Relaxed structures: BSi2As

Biaxial strain was applied to BSi2As in the (001) plane. Positive strain is tensile. Indices refer to the conventional cell of the ordered crystal (I-42d). The atoms and the rest of the lattice relaxed, so that the only stress is the imposed one.

BSi2As (I-42d), -1.5% biaxial strain in the (001) plane, relaxed in HSE06 (VASP):
{"group": "I-42d", "cell": {"a": 4.995, "c": 10.117}, "sites": [["As", "4b", 0, 0, 0.5], ["B", "4a", 0, 0, 0], ["Si", "8d", 0.1872, 0.75, 0.125]]}

BSi2As (I-42d), -1.5% biaxial strain in the (001) plane, relaxed in PBEsol (VASP):
{"group": "I-42d", "cell": {"a": 5.002, "c": 10.135}, "sites": [["As", "4b", 0, 0, 0.5], ["B", "4a", 0, 0, 0], ["Si", "8d", 0.1851, 0.75, 0.125]]}

BSi2As (I-42d), -1.5% biaxial strain in the (001) plane, relaxed in r2SCAN (VASP):
{"group": "I-42d", "cell": {"a": 5.008, "c": 10.136}, "sites": [["As", "4b", 0, 0, 0.5], ["B", "4a", 0, 0, 0], ["Si", "8d", 0.1873, 0.75, 0.125]]}

BSi2As (I-42d), -0.75% biaxial strain in the (001) plane, relaxed in HSE06 (VASP):
{"group": "I-42d", "cell": {"a": 5.033, "c": 10.07}, "sites": [["As", "4b", 0, 0, 0.5], ["B", "4a", 0, 0, 0], ["Si", "8d", 0.1876, 0.75, 0.125]]}

BSi2As (I-42d), -0.75% biaxial strain in the (001) plane, relaxed in PBEsol (VASP):
{"group": "I-42d", "cell": {"a": 5.04, "c": 10.082}, "sites": [["As", "4b", 0, 0, 0.5], ["B", "4a", 0, 0, 0], ["Si", "8d", 0.1855, 0.75, 0.125]]}

BSi2As (I-42d), -0.75% biaxial strain in the (001) plane, relaxed in r2SCAN (VASP):
{"group": "I-42d", "cell": {"a": 5.046, "c": 10.09}, "sites": [["As", "4b", 0, 0, 0.5], ["B", "4a", 0, 0, 0], ["Si", "8d", 0.1876, 0.75, 0.125]]}

BSi2As (I-42d), +0.75% biaxial strain in the (001) plane, relaxed in HSE06 (VASP):
{"group": "I-42d", "cell": {"a": 5.109, "c": 9.973}, "sites": [["As", "4b", 0, 0, 0.5], ["B", "4a", 0, 0, 0], ["Si", "8d", 0.1883, 0.75, 0.125]]}

BSi2As (I-42d), +0.75% biaxial strain in the (001) plane, relaxed in PBEsol (VASP):
{"group": "I-42d", "cell": {"a": 5.116, "c": 9.973}, "sites": [["As", "4b", 0, 0, 0.5], ["B", "4a", 0, 0, 0], ["Si", "8d", 0.1862, 0.75, 0.125]]}

BSi2As (I-42d), +0.75% biaxial strain in the (001) plane, relaxed in r2SCAN (VASP):
{"group": "I-42d", "cell": {"a": 5.122, "c": 9.996}, "sites": [["As", "4b", 0, 0, 0.5], ["B", "4a", 0, 0, 0], ["Si", "8d", 0.1882, 0.75, 0.125]]}

BSi2As (I-42d), +1.5% biaxial strain in the (001) plane, relaxed in HSE06 (VASP):
{"group": "I-42d", "cell": {"a": 5.147, "c": 9.924}, "sites": [["As", "4b", 0, 0, 0.5], ["B", "4a", 0, 0, 0], ["Si", "8d", 0.1886, 0.75, 0.125]]}

BSi2As (I-42d), +1.5% biaxial strain in the (001) plane, relaxed in PBEsol (VASP):
{"group": "I-42d", "cell": {"a": 5.154, "c": 9.915}, "sites": [["As", "4b", 0, 0, 0.5], ["B", "4a", 0, 0, 0], ["Si", "8d", 0.1865, 0.75, 0.125]]}

BSi2As (I-42d), +1.5% biaxial strain in the (001) plane, relaxed in r2SCAN (VASP):
{"group": "I-42d", "cell": {"a": 5.161, "c": 9.948}, "sites": [["As", "4b", 0, 0, 0.5], ["B", "4a", 0, 0, 0], ["Si", "8d", 0.1885, 0.75, 0.125]]}

BSi2As (I-42d), +1.5% biaxial strain in the (001) plane, other dimensions held, relaxed in HSE06 (VASP):
{"group": "I-42d", "cell": {"a": 5.147, "c": 10.022}, "sites": [["As", "4b", 0, 0, 0.5], ["B", "4a", 0, 0, 0], ["Si", "8d", 0.1887, 0.75, 0.125]]}

BSi2As (I-42d), +1.5% biaxial strain in the (001) plane, other dimensions held, relaxed in PBEsol (VASP):
{"group": "I-42d", "cell": {"a": 5.154, "c": 10.027}, "sites": [["As", "4b", 0, 0, 0.5], ["B", "4a", 0, 0, 0], ["Si", "8d", 0.1866, 0.75, 0.125]]}

BSi2As (I-42d), +1.5% biaxial strain in the (001) plane, other dimensions held, relaxed in r2SCAN (VASP):
{"group": "I-42d", "cell": {"a": 5.161, "c": 10.043}, "sites": [["As", "4b", 0, 0, 0.5], ["B", "4a", 0, 0, 0], ["Si", "8d", 0.1885, 0.75, 0.125]]}
